Relaxed structures from a DFT study of S on O's site in HfO2 (Pca21)

They can include metastable forms and reference structures, such as a clean host or a free molecule. Learned potentials proposed many of the starting structures, and made any amorphous part.

A periodic cell (Hf32O63S, charge +3, atomic moments summing to 0.8 μB), relaxed in r2SCAN:
96
Lattice="10.4923 0 0 5.2462 -10.0601 0 5.2462 0 -10.1175" pbc="T T T"
Hf 18.534 -6.199 -10.11
Hf 15.906 -3.878 -10.105
O 19.81 -9.826 -8.875
O 11.854 -5.174 -8.889
O 6.646 -0.206 -8.891
O 11.946 -0.171 -8.852
O 14.595 -9.871 -8.809
O 17.163 -5.211 -8.819
O 14.496 -5.046 -8.84
O 9.18 -4.66 -8.844
O 13.101 -7.413 -8.423
O 16.415 -7.842 -8.331
S 11.474 -7.596 -8.326
O 8.706 -7.158 -8.293
O 5.899 -2.879 -8.289
O 11.192 -2.89 -8.301
O 13.82 -2.195 -8.331
O 8.535 -2.042 -8.201
Hf 18.201 -8.855 -7.592
Hf 12.96 -3.86 -7.566
Hf 7.631 -3.744 -7.574
Hf 5.037 -1.171 -7.604
Hf 13.092 -9.299 -7.451
Hf 15.696 -6.134 -7.505
Hf 10.121 -5.816 -7.451
Hf 10.419 -1.22 -7.545
O 9.108 -9.834 -6.345
O 6.451 -5.17 -6.287
O 11.7 -5.177 -6.294
O 14.33 -4.854 -6.314
O 6.483 -0.267 -6.328
O 11.755 -0.156 -6.335
O 14.427 -9.989 -6.218
O 8.996 -4.722 -6.227
O 12.423 -7.963 -5.854
O 14.968 -7.281 -5.91
O 7.148 -7.831 -5.821
O 9.791 -7.139 -5.754
O 12.425 -2.835 -5.794
O 4.532 -2.159 -5.8
O 7.142 -2.848 -5.731
O 9.836 -2.194 -5.723
Hf 10.654 -8.865 -5.064
Hf 13.295 -6.212 -5.057
Hf 13.311 -1.166 -5.058
Hf 15.941 -8.891 -5.041
Hf 8.036 -6.212 -4.978
Hf 5.397 -3.814 -5.011
Hf 10.71 -3.823 -4.956
Hf 8.068 -1.253 -4.957
O 9.299 -9.865 -3.804
O 14.553 -9.882 -3.767
O 6.661 -5.209 -3.78
O 11.954 -5.225 -3.766
O 9.318 -4.858 -3.756
O 14.543 -4.871 -3.791
O 6.667 -0.178 -3.804
O 11.923 -0.192 -3.818
O 5.986 -7.884 -3.298
O 11.222 -7.876 -3.288
O 13.856 -7.239 -3.317
O 3.359 -2.185 -3.254
O 8.597 -7.202 -3.222
O 11.25 -2.875 -3.204
O 5.972 -2.84 -3.231
O 8.613 -2.204 -3.22
Hf 7.732 -8.906 -2.549
Hf 12.951 -8.889 -2.549
Hf 5.081 -6.235 -2.538
Hf 10.363 -6.21 -2.513
Hf 7.702 -3.866 -2.531
Hf 12.989 -3.863 -2.495
Hf 5.087 -1.154 -2.526
Hf 10.346 -1.205 -2.545
O 9.095 -9.864 -1.253
O 14.332 -9.91 -1.297
O 6.474 -5.226 -1.288
O 3.863 -4.877 -1.252
O 9.101 -4.808 -1.265
O 1.257 -0.25 -1.321
O 6.476 -0.191 -1.271
O 11.713 -5.227 -1.238
O 7.095 -7.885 -0.816
O 4.515 -7.256 -0.756
O 12.402 -7.87 -0.739
O 9.735 -7.211 -0.691
O 1.938 -2.891 -0.66
O 7.16 -2.866 -0.72
O 4.539 -2.163 -0.71
O 9.812 -2.168 -0.698
Hf 5.378 -9.015 -0.19
Hf 8.002 -6.158 -0.146
Hf 10.687 -8.885 -0.01
Hf 5.421 -3.842 -0.03
Hf 2.819 -1.194 -0.01
Hf 8.037 -1.192 -0.009

A periodic cell (Hf32O63S), relaxed in r2SCAN:
96
Lattice="10.4923 0 0 5.2462 -10.0601 0 5.2462 0 -10.1175" pbc="T T T"
Hf 10.676 -8.894 -10.114
Hf 15.895 -8.874 -10.109
Hf 13.285 -6.189 -10.114
Hf 15.898 -3.834 -10.104
Hf 8.045 -1.163 -10.107
O 14.516 -9.868 -8.859
O 19.773 -9.854 -8.862
O 11.896 -5.182 -8.914
O 9.215 -4.814 -8.914
O 14.516 -4.827 -8.85
O 6.663 -0.182 -8.853
O 11.895 -0.183 -8.861
O 17.118 -5.227 -8.842
O 8.433 -7.238 -8.381
O 11.193 -7.911 -8.314
O 16.392 -7.91 -8.292
O 13.801 -7.191 -8.303
O 5.932 -2.854 -8.304
O 11.221 -2.836 -8.34
O 8.575 -2.169 -8.306
O 13.826 -2.133 -8.326
Hf 10.118 -6.302 -7.785
Hf 12.951 -8.871 -7.559
Hf 18.157 -8.921 -7.569
Hf 15.562 -6.191 -7.582
Hf 7.682 -3.858 -7.589
Hf 12.987 -3.825 -7.614
Hf 5.077 -1.159 -7.589
Hf 10.314 -1.174 -7.612
O 8.992 -4.883 -6.367
O 9.059 -9.915 -6.341
O 14.334 -9.876 -6.339
O 6.444 -5.235 -6.317
O 14.382 -4.822 -6.299
O 6.444 -0.192 -6.33
O 11.692 -0.208 -6.333
S 11.671 -5.41 -6.235
O 9.688 -7.32 -5.902
O 7.137 -7.912 -5.777
O 15.065 -7.228 -5.768
O 7.163 -2.851 -5.782
O 12.396 -2.828 -5.769
O 4.547 -2.18 -5.789
O 9.765 -2.141 -5.808
O 12.493 -8.003 -5.655
Hf 10.662 -8.873 -5.071
Hf 15.926 -8.926 -5.058
Hf 8.047 -6.223 -5.082
Hf 5.433 -3.863 -5.061
Hf 8.019 -1.153 -5.074
Hf 13.307 -1.187 -5.056
Hf 13.453 -6.284 -4.913
Hf 10.604 -3.693 -4.907
O 9.294 -9.872 -3.799
O 14.512 -9.87 -3.801
O 6.708 -5.223 -3.794
O 9.312 -4.865 -3.798
O 14.621 -4.888 -3.761
O 6.648 -0.224 -3.787
O 11.91 -0.192 -3.798
O 11.994 -5.192 -3.65
O 11.21 -7.875 -3.272
O 8.612 -7.215 -3.269
O 3.359 -2.187 -3.265
O 8.632 -2.208 -3.31
O 5.968 -7.901 -3.246
O 5.973 -2.858 -3.242
O 11.225 -2.809 -3.171
O 13.876 -7.229 -3.12
Hf 7.722 -8.88 -2.541
Hf 12.911 -8.914 -2.529
Hf 5.145 -6.217 -2.47
Hf 10.354 -6.193 -2.522
Hf 7.709 -3.854 -2.538
Hf 12.983 -3.84 -2.48
Hf 5.082 -1.176 -2.532
Hf 10.315 -1.123 -2.507
O 9.082 -9.863 -1.268
O 14.326 -9.849 -1.27
O 6.478 -5.192 -1.274
O 3.845 -4.85 -1.276
O 9.086 -4.828 -1.268
O 1.223 -0.182 -1.265
O 6.453 -0.18 -1.266
O 11.688 -5.199 -1.216
O 12.381 -7.881 -0.752
O 7.158 -7.864 -0.746
O 9.787 -7.19 -0.718
O 1.922 -2.857 -0.679
O 7.17 -2.831 -0.744
O 4.534 -2.164 -0.728
O 9.782 -2.146 -0.723
O 4.565 -7.158 -0.614
Hf 13.22 -6.182 -0.053
Hf 5.432 -3.838 -0.001
Hf 8.036 -1.154 -0.001

A periodic cell (Hf32O63S, charge +2), relaxed in r2SCAN:
96
Lattice="10.4923 0 0 5.2462 -10.0601 0 5.2462 0 -10.1175" pbc="T T T"
Hf 10.687 -8.867 -10.09
Hf 15.887 -8.867 -10.105
Hf 13.291 -6.179 -10.102
Hf 15.892 -3.833 -10.113
Hf 8.03 -1.159 -10.099
O 9.175 -4.744 -8.981
O 14.51 -9.868 -8.874
O 19.759 -9.86 -8.866
O 6.653 -0.168 -8.853
O 11.881 -0.181 -8.876
O 11.861 -5.196 -8.801
O 17.092 -5.237 -8.82
O 14.493 -4.801 -8.845
O 8.469 -7.242 -8.387
O 11.203 -2.837 -8.358
O 11.188 -7.915 -8.277
O 16.392 -7.903 -8.277
O 13.797 -7.215 -8.336
O 5.91 -2.826 -8.336
O 8.559 -2.151 -8.307
O 13.804 -2.128 -8.332
Hf 10.134 -6.217 -7.966
Hf 12.971 -8.886 -7.572
Hf 18.16 -8.916 -7.607
Hf 15.5 -6.199 -7.56
Hf 7.625 -3.833 -7.598
Hf 12.961 -3.763 -7.626
Hf 10.307 -1.165 -7.631
Hf 5.083 -1.139 -7.623
O 8.82 -5.066 -6.511
O 14.377 -9.886 -6.352
O 9.131 -9.816 -6.32
O 6.256 -5.158 -6.265
O 14.03 -4.996 -6.333
O 6.474 -0.251 -6.331
O 11.747 -0.233 -6.335
S 11.236 -5.768 -5.898
O 4.469 -2.225 -5.884
O 9.755 -2.172 -5.871
O 7.249 -7.888 -5.8
O 12.315 -2.961 -5.773
O 7.158 -2.857 -5.768
O 12.545 -8.074 -5.663
O 15.085 -7.25 -5.742
O 10.079 -7.001 -5.742
Hf 15.961 -8.93 -5.061
Hf 8.064 -1.164 -5.106
Hf 13.312 -1.191 -5.084
Hf 10.749 -8.981 -5.031
Hf 7.942 -6.163 -5.04
Hf 5.403 -3.786 -4.985
Hf 13.42 -6.35 -4.864
Hf 10.559 -3.559 -4.726
O 9.312 -9.912 -3.813
O 14.535 -9.876 -3.806
O 9.307 -4.89 -3.818
O 14.662 -4.931 -3.786
O 6.67 -0.218 -3.8
O 11.946 -0.191 -3.797
O 6.722 -5.193 -3.739
O 12.037 -5.141 -3.627
O 8.773 -2.296 -3.42
O 3.424 -2.24 -3.361
O 6.002 -7.884 -3.277
O 11.264 -7.858 -3.296
O 8.648 -7.24 -3.317
O 6.029 -2.817 -3.243
O 13.916 -7.239 -3.068
O 11.306 -2.74 -3.093
Hf 7.74 -8.866 -2.537
Hf 12.93 -8.906 -2.51
Hf 10.355 -6.208 -2.515
Hf 7.741 -3.834 -2.51
Hf 13.033 -3.827 -2.453
Hf 5.081 -1.164 -2.515
Hf 10.339 -1.065 -2.469
Hf 5.168 -6.221 -2.443
O 9.091 -9.866 -1.277
O 14.342 -9.825 -1.264
O 3.867 -4.863 -1.298
O 9.099 -4.829 -1.274
O 1.236 -0.159 -1.252
O 6.464 -0.175 -1.273
O 6.498 -5.176 -1.224
O 11.687 -5.202 -1.213
O 7.147 -7.835 -0.764
O 7.169 -2.808 -0.756
O 4.508 -2.178 -0.771
O 12.375 -7.882 -0.744
O 9.768 -7.191 -0.736
O 1.932 -2.863 -0.661
O 9.762 -2.142 -0.746
O 4.585 -7.113 -0.54
Hf 13.188 -6.168 -0.059
Hf 5.423 -3.807 -0.022
Hf 8.033 -1.134 -0.009

A periodic cell (Hf32O63S, charge +4), relaxed in r2SCAN:
96
Lattice="10.4923 0 0 5.2462 -10.0601 0 5.2462 0 -10.1175" pbc="T T T"
Hf 15.915 -8.885 -10.099
Hf 10.688 -3.711 -10.097
Hf 13.296 -1.116 -10.114
O 14.54 -9.88 -8.861
O 19.785 -9.869 -8.871
O 9.216 -4.741 -8.92
O 6.685 -0.261 -8.886
O 11.915 -0.16 -8.863
O 17.095 -5.215 -8.843
O 14.55 -4.81 -8.837
Hf 10.369 -6.457 -8.696
O 11.975 -5.199 -8.738
O 11.207 -8.127 -8.251
O 16.437 -7.879 -8.28
O 8.517 -7.161 -8.293
O 13.839 -7.222 -8.341
O 5.963 -2.84 -8.321
O 11.252 -2.816 -8.334
O 8.617 -2.17 -8.309
O 13.86 -2.129 -8.336
Hf 13.016 -8.909 -7.605
Hf 18.196 -8.868 -7.59
Hf 7.64 -3.811 -7.642
Hf 13.027 -3.743 -7.597
Hf 5.106 -1.137 -7.6
Hf 10.349 -1.148 -7.597
Hf 15.526 -6.206 -7.546
O 9.154 -9.821 -6.324
O 14.361 -9.842 -6.319
S 10.378 -5.803 -6.271
O 6.387 -5.199 -6.254
O 14.111 -4.964 -6.308
O 6.524 -0.194 -6.331
O 11.76 -0.213 -6.331
O 9.037 -4.885 -6.236
O 4.487 -2.217 -5.865
O 12.331 -7.749 -5.828
O 12.327 -2.961 -5.768
O 7.186 -2.872 -5.802
O 9.797 -2.119 -5.814
O 7.209 -7.916 -5.743
O 15.066 -7.241 -5.725
O 9.791 -7.031 -5.465
Hf 8.061 -1.172 -5.098
Hf 13.3 -1.177 -5.082
Hf 10.744 -8.958 -5.047
Hf 15.942 -8.932 -5.043
Hf 5.415 -3.793 -5.006
Hf 13.414 -6.307 -4.877
Hf 7.816 -6.24 -4.872
Hf 10.574 -3.59 -4.726
O 11.949 -5.149 -3.871
O 9.28 -9.862 -3.82
O 14.501 -9.864 -3.796
O 9.26 -4.876 -3.764
O 14.615 -4.871 -3.759
O 6.658 -0.18 -3.825
O 11.906 -0.204 -3.802
O 6.635 -5.181 -3.658
O 8.742 -2.278 -3.387
O 11.254 -7.875 -3.277
O 6.031 -2.789 -3.28
O 3.389 -2.201 -3.323
O 5.983 -7.869 -3.243
O 8.547 -7.194 -3.159
O 13.894 -7.206 -3.093
O 11.283 -2.798 -3.081
Hf 5.084 -1.134 -2.552
Hf 7.723 -8.908 -2.509
Hf 12.936 -8.901 -2.507
Hf 10.331 -6.219 -2.548
Hf 13.033 -3.865 -2.517
Hf 7.726 -3.812 -2.473
Hf 10.322 -1.1 -2.517
Hf 5.142 -6.185 -2.426
O 9.119 -9.859 -1.269
O 14.387 -9.827 -1.276
O 11.681 -5.203 -1.309
O 3.818 -4.913 -1.276
O 9.108 -4.807 -1.257
O 1.295 -0.255 -1.297
O 6.492 -0.179 -1.282
O 6.461 -5.188 -1.135
O 4.545 -2.167 -0.8
O 7.145 -7.884 -0.676
O 12.422 -7.894 -0.72
O 9.825 -7.185 -0.729
O 1.976 -2.914 -0.665
O 7.189 -2.8 -0.734
O 9.791 -2.118 -0.734
O 4.615 -7.159 -0.441
Hf 5.5 -9.084 -0.037
Hf 8.154 -6.191 -0.005
Hf 13.087 -6.143 -0.05
Hf 10.652 -3.811 -0.023
Hf 2.835 -1.207 -0.005

A periodic cell (Hf32O63S, charge -2), relaxed in r2SCAN:
96
Lattice="10.4923 0 0 5.2462 -10.0601 0 5.2462 0 -10.1175" pbc="T T T"
Hf 10.68 -8.902 -10.11
Hf 15.919 -8.855 -10.116
Hf 13.324 -6.18 -10.099
Hf 15.942 -3.81 -10.078
Hf 13.322 -1.183 -10.116
O 14.531 -9.855 -8.874
O 19.796 -9.879 -8.852
O 11.937 -5.195 -8.872
O 9.297 -4.821 -8.906
O 6.68 -0.186 -8.862
O 11.916 -0.168 -8.883
O 17.181 -5.202 -8.774
O 14.547 -4.826 -8.834
O 8.489 -7.294 -8.418
O 11.257 -2.809 -8.406
O 8.572 -2.149 -8.439
O 11.206 -7.927 -8.301
O 16.409 -7.89 -8.299
O 13.816 -7.196 -8.304
O 5.943 -2.85 -8.259
O 13.824 -2.147 -8.296
Hf 10.135 -6.299 -7.721
Hf 10.296 -1.2 -7.66
Hf 12.953 -8.878 -7.564
Hf 18.164 -8.93 -7.581
Hf 12.952 -3.835 -7.577
Hf 5.088 -1.159 -7.57
Hf 15.572 -6.191 -7.544
Hf 7.739 -3.767 -7.499
O 8.783 -5.163 -6.511
O 11.693 -0.233 -6.363
O 9.062 -9.908 -6.342
O 14.374 -9.91 -6.343
O 6.332 -5.207 -6.252
O 14.295 -4.835 -6.285
O 6.468 -0.18 -6.343
O 9.52 -2.472 -6.191
S 11.497 -5.222 -6.116
O 9.69 -7.373 -5.86
O 17.6 -7.929 -5.804
O 15.027 -7.247 -5.752
O 4.517 -2.171 -5.782
O 12.475 -7.952 -5.713
O 7.114 -2.838 -5.726
O 12.356 -2.747 -5.719
Hf 15.9 -8.995 -5.051
Hf 10.693 -8.897 -5.072
Hf 7.995 -6.27 -5.068
Hf 5.402 -3.836 -5.032
Hf 8.187 -1.185 -5.02
Hf 13.295 -1.135 -5.04
Hf 13.376 -6.252 -4.927
Hf 10.558 -3.327 -4.693
O 9.326 -9.848 -3.794
O 6.689 -5.238 -3.772
O 14.607 -4.866 -3.753
O 9.313 -4.834 -3.848
O 6.672 -0.238 -3.788
O 11.985 -0.088 -3.765
O 14.417 -9.692 -3.74
O 12.013 -5.165 -3.582
O 11.229 -7.845 -3.288
O 8.681 -2.295 -3.329
O 3.371 -2.168 -3.261
O 5.986 -7.87 -3.239
O 8.632 -7.178 -3.239
O 5.981 -2.871 -3.215
O 13.848 -7.168 -3.115
O 11.288 -2.823 -2.888
Hf 10.338 -1.064 -2.596
Hf 12.91 -8.888 -2.516
Hf 7.755 -8.83 -2.503
Hf 5.127 -6.221 -2.482
Hf 10.381 -6.135 -2.547
Hf 7.718 -3.903 -2.545
Hf 5.115 -1.163 -2.55
Hf 13.027 -3.834 -2.427
O 9.127 -9.846 -1.28
O 14.334 -9.849 -1.258
O 6.503 -5.218 -1.254
O 9.118 -4.817 -1.273
O 1.249 -0.161 -1.275
O 6.472 -0.172 -1.268
O 11.711 -5.217 -1.16
O 3.882 -4.854 -1.246
O 7.203 -2.84 -0.765
O 4.563 -2.17 -0.765
O 7.183 -7.861 -0.702
O 12.393 -7.864 -0.727
O 9.799 -7.185 -0.734
O 9.808 -2.136 -0.686
O 4.579 -7.178 -0.642
O 1.987 -2.886 -0.596
Hf 13.245 -6.166 -0.001
Hf 5.456 -3.846 -0.01
Hf 2.805 -1.138 -0.035

A periodic cell (Hf32O63S, charge -4), relaxed in r2SCAN:
96
Lattice="10.4923 0 0 5.2462 -10.0601 0 5.2462 0 -10.1175" pbc="T T T"
Hf 10.725 -8.896 -10.113
Hf 15.911 -8.889 -10.103
Hf 8.079 -1.189 -10.099
O 11.89 -5.196 -8.969
O 14.488 -4.849 -8.991
O 19.797 -9.865 -8.865
O 17.137 -5.223 -8.913
O 9.223 -4.818 -8.937
O 6.689 -0.195 -8.857
O 11.91 -0.179 -8.881
O 14.554 -9.909 -8.839
O 13.798 -7.214 -8.453
O 11.183 -7.962 -8.282
O 16.371 -7.92 -8.267
O 8.432 -7.212 -8.306
O 5.953 -2.854 -8.338
O 11.211 -2.841 -8.329
O 8.575 -2.199 -8.301
O 13.839 -2.125 -8.348
Hf 10.167 -6.297 -7.797
Hf 13.005 -3.828 -7.673
Hf 12.984 -8.864 -7.574
Hf 15.482 -6.169 -7.617
Hf 7.698 -3.903 -7.629
Hf 5.077 -1.169 -7.596
Hf 18.076 -8.895 -7.511
Hf 10.345 -1.164 -7.542
O 14.621 -4.508 -6.577
O 6.516 -5.298 -6.371
O 9.098 -4.875 -6.407
O 6.463 -0.296 -6.358
O 11.804 -0.327 -6.385
O 9.082 -9.861 -6.343
O 14.313 -9.911 -6.307
S 11.914 -5.547 -6.291
O 14.8 -7.161 -6.013
O 9.672 -7.306 -5.874
O 12.379 -8.106 -5.811
O 7.177 -2.905 -5.789
O 12.439 -2.87 -5.78
O 9.782 -2.198 -5.786
O 17.502 -7.898 -5.687
O 4.573 -2.085 -5.714
Hf 10.674 -8.934 -5.128
Hf 8.036 -6.225 -5.129
Hf 5.398 -3.891 -5.124
Hf 8.036 -1.186 -5.066
Hf 13.264 -1.147 -5.074
Hf 10.684 -3.822 -5.027
Hf 15.634 -8.554 -4.736
Hf 13.34 -6.666 -4.52
O 6.65 -5.232 -3.858
O 9.26 -4.858 -3.874
O 14.469 -4.823 -3.864
O 9.299 -9.851 -3.788
O 6.636 -0.217 -3.822
O 11.92 -0.177 -3.776
O 14.538 -10.005 -3.734
O 11.859 -5.163 -3.678
O 11.311 -7.785 -3.391
O 8.572 -7.209 -3.269
O 11.222 -2.834 -3.254
O 8.597 -2.22 -3.259
O 5.941 -2.876 -3.234
O 3.325 -2.145 -3.22
O 5.923 -8 -2.881
Hf 10.334 -6.169 -2.584
Hf 7.684 -3.876 -2.587
Hf 12.994 -3.867 -2.551
Hf 5.099 -1.171 -2.554
Hf 7.738 -8.923 -2.52
Hf 13.029 -8.857 -2.546
Hf 5.035 -6.195 -2.521
Hf 10.381 -1.174 -2.518
O 13.572 -6.839 -2.364
O 9.124 -4.817 -1.36
O 9.117 -9.874 -1.259
O 6.534 -5.211 -1.331
O 11.707 -5.203 -1.256
O 3.938 -4.708 -1.288
O 6.479 -0.207 -1.297
O 14.407 -9.821 -1.249
O 1.281 -0.245 -1.248
O 9.832 -7.2 -0.8
O 7.25 -7.95 -0.66
O 1.945 -2.861 -0.716
O 7.202 -2.843 -0.735
O 9.807 -2.151 -0.719
O 4.583 -2.131 -0.702
O 12.402 -8.002 -0.563
O 4.678 -7.085 -0.422
Hf 13.28 -6.238 -0.152
Hf 8.049 -6.195 -0.089
Hf 10.69 -3.851 -0.024
Hf 5.454 -3.849 -0.036
Hf 8.061 -1.118 -0.022

A periodic cell (Hf32O63S, charge -3, atomic moments summing to 0.8 μB), relaxed in r2SCAN:
96
Lattice="10.4923 0 0 5.2462 -10.0601 0 5.2462 0 -10.1175" pbc="T T T"
Hf 10.721 -8.899 -10.102
Hf 15.901 -8.887 -10.093
Hf 8.073 -1.188 -10.103
O 11.888 -5.196 -8.967
O 14.49 -4.85 -8.987
O 19.792 -9.864 -8.86
O 17.134 -5.225 -8.91
O 9.219 -4.817 -8.939
O 6.687 -0.194 -8.861
O 11.905 -0.185 -8.88
O 14.543 -9.904 -8.831
O 13.805 -7.215 -8.43
O 11.194 -7.961 -8.27
O 16.371 -7.92 -8.259
O 8.436 -7.213 -8.31
O 5.956 -2.853 -8.341
O 11.213 -2.842 -8.331
O 8.576 -2.193 -8.302
O 13.841 -2.125 -8.348
Hf 10.167 -6.294 -7.8
Hf 13.01 -3.829 -7.676
Hf 12.984 -8.876 -7.575
Hf 15.497 -6.157 -7.617
Hf 7.701 -3.9 -7.63
Hf 5.078 -1.173 -7.592
Hf 18.088 -8.9 -7.526
Hf 10.347 -1.171 -7.549
O 14.619 -4.513 -6.572
O 6.526 -5.293 -6.37
O 9.107 -4.871 -6.407
O 6.467 -0.284 -6.359
O 11.776 -0.294 -6.37
O 9.077 -9.866 -6.342
O 14.33 -9.893 -6.296
S 11.916 -5.545 -6.294
O 14.848 -7.129 -5.956
O 9.685 -7.305 -5.873
O 12.412 -8.115 -5.769
O 7.176 -2.904 -5.788
O 12.432 -2.862 -5.791
O 9.778 -2.19 -5.786
O 17.522 -7.901 -5.686
O 4.575 -2.086 -5.716
Hf 10.667 -8.937 -5.124
Hf 8.05 -6.222 -5.128
Hf 5.403 -3.894 -5.126
Hf 8.031 -1.19 -5.063
Hf 13.264 -1.151 -5.077
Hf 10.68 -3.817 -5.03
Hf 15.678 -8.622 -4.82
Hf 13.301 -6.667 -4.519
O 6.644 -5.249 -3.854
O 9.26 -4.853 -3.87
O 14.48 -4.88 -3.869
O 9.298 -9.852 -3.787
O 6.636 -0.211 -3.816
O 11.915 -0.172 -3.784
O 14.527 -9.983 -3.741
O 11.863 -5.167 -3.68
O 11.326 -7.774 -3.396
O 8.588 -7.212 -3.27
O 11.219 -2.832 -3.256
O 8.59 -2.212 -3.258
O 5.935 -2.884 -3.237
O 3.327 -2.156 -3.233
O 5.931 -7.971 -2.967
Hf 10.325 -6.166 -2.574
Hf 7.68 -3.877 -2.588
Hf 5.095 -1.176 -2.554
Hf 7.736 -8.918 -2.526
Hf 13.006 -8.877 -2.507
Hf 5.047 -6.197 -2.5
Hf 12.988 -3.863 -2.548
Hf 10.371 -1.172 -2.522
O 13.582 -6.862 -2.365
O 9.111 -4.821 -1.355
O 9.11 -9.872 -1.258
O 6.516 -5.212 -1.33
O 11.705 -5.203 -1.256
O 3.931 -4.713 -1.292
O 1.267 -0.232 -1.256
O 6.481 -0.194 -1.304
O 14.398 -9.819 -1.248
O 9.827 -7.2 -0.79
O 7.232 -7.938 -0.679
O 1.944 -2.859 -0.724
O 7.198 -2.844 -0.739
O 4.582 -2.127 -0.705
O 9.805 -2.149 -0.723
O 12.395 -8.001 -0.562
O 4.68 -7.086 -0.427
Hf 8.046 -6.197 -0.077
Hf 13.276 -6.233 -0.148
Hf 5.448 -3.844 -0.032
Hf 10.687 -3.848 -0.024
Hf 8.061 -1.13 -0.016

A periodic cell (Hf32O63S, charge -1, atomic moments summing to 0.7 μB), relaxed in r2SCAN:
96
Lattice="10.4923 0 0 5.2462 -10.0601 0 5.2462 0 -10.1175" pbc="T T T"
Hf 10.684 -8.898 -10.102
Hf 15.914 -8.864 -10.114
Hf 13.309 -6.178 -10.11
Hf 15.92 -3.822 -10.103
Hf 8.054 -1.152 -10.112
Hf 13.303 -1.169 -10.111
O 14.525 -9.855 -8.866
O 19.787 -9.871 -8.858
O 11.912 -5.195 -8.875
O 9.254 -4.814 -8.917
O 11.911 -0.166 -8.866
O 17.141 -5.23 -8.806
O 14.52 -4.818 -8.844
O 6.673 -0.184 -8.843
O 8.475 -7.27 -8.403
O 11.24 -2.813 -8.386
O 8.568 -2.155 -8.353
O 11.193 -7.916 -8.301
O 16.401 -7.893 -8.295
O 13.806 -7.187 -8.307
O 5.91 -2.857 -8.286
O 13.806 -2.136 -8.294
Hf 10.135 -6.278 -7.737
Hf 12.947 -8.859 -7.565
Hf 18.162 -8.917 -7.572
Hf 15.558 -6.186 -7.567
Hf 7.683 -3.833 -7.583
Hf 12.946 -3.828 -7.573
Hf 5.071 -1.165 -7.58
Hf 10.304 -1.181 -7.631
O 8.83 -5.061 -6.478
O 9.057 -9.905 -6.34
O 14.334 -9.874 -6.338
O 6.353 -5.211 -6.282
O 14.309 -4.829 -6.29
O 6.451 -0.188 -6.324
O 11.672 -0.202 -6.327
S 11.514 -5.235 -6.122
O 9.655 -2.24 -5.997
O 9.686 -7.349 -5.878
O 17.611 -7.905 -5.796
O 15.034 -7.226 -5.763
O 7.133 -2.843 -5.791
O 4.531 -2.172 -5.783
O 12.469 -7.95 -5.702
O 12.373 -2.76 -5.702
Hf 10.675 -8.87 -5.069
Hf 15.91 -8.918 -5.053
Hf 8.024 -6.24 -5.072
Hf 8.045 -1.158 -5.097
Hf 5.411 -3.845 -5.048
Hf 13.305 -1.144 -5.034
Hf 13.385 -6.243 -4.924
Hf 10.584 -3.393 -4.659
O 9.326 -9.858 -3.789
O 14.477 -9.82 -3.8
O 6.707 -5.226 -3.781
O 9.327 -4.867 -3.832
O 14.628 -4.878 -3.757
O 6.676 -0.233 -3.781
O 11.959 -0.13 -3.771
O 12.031 -5.174 -3.583
O 8.729 -2.306 -3.423
O 11.234 -7.862 -3.281
O 3.38 -2.177 -3.254
O 5.986 -7.884 -3.247
O 8.633 -7.203 -3.248
O 6.009 -2.849 -3.247
O 13.878 -7.211 -3.141
O 11.294 -2.859 -2.863
Hf 7.731 -3.88 -2.556
Hf 7.75 -8.854 -2.509
Hf 12.934 -8.904 -2.529
Hf 5.143 -6.221 -2.479
Hf 10.383 -6.165 -2.533
Hf 5.106 -1.171 -2.533
Hf 10.35 -1.093 -2.537
Hf 13.043 -3.841 -2.415
O 9.118 -9.857 -1.268
O 14.34 -9.853 -1.273
O 6.507 -5.207 -1.262
O 3.892 -4.872 -1.252
O 9.114 -4.82 -1.277
O 1.255 -0.174 -1.252
O 6.474 -0.179 -1.264
O 11.715 -5.227 -1.169
O 7.194 -2.831 -0.777
O 7.177 -7.862 -0.716
O 12.396 -7.881 -0.746
O 9.797 -7.185 -0.723
O 4.553 -2.177 -0.749
O 9.788 -2.139 -0.7
O 4.576 -7.183 -0.642
O 1.988 -2.899 -0.571
Hf 13.244 -6.189 -0.026
Hf 5.453 -3.846 -0.005
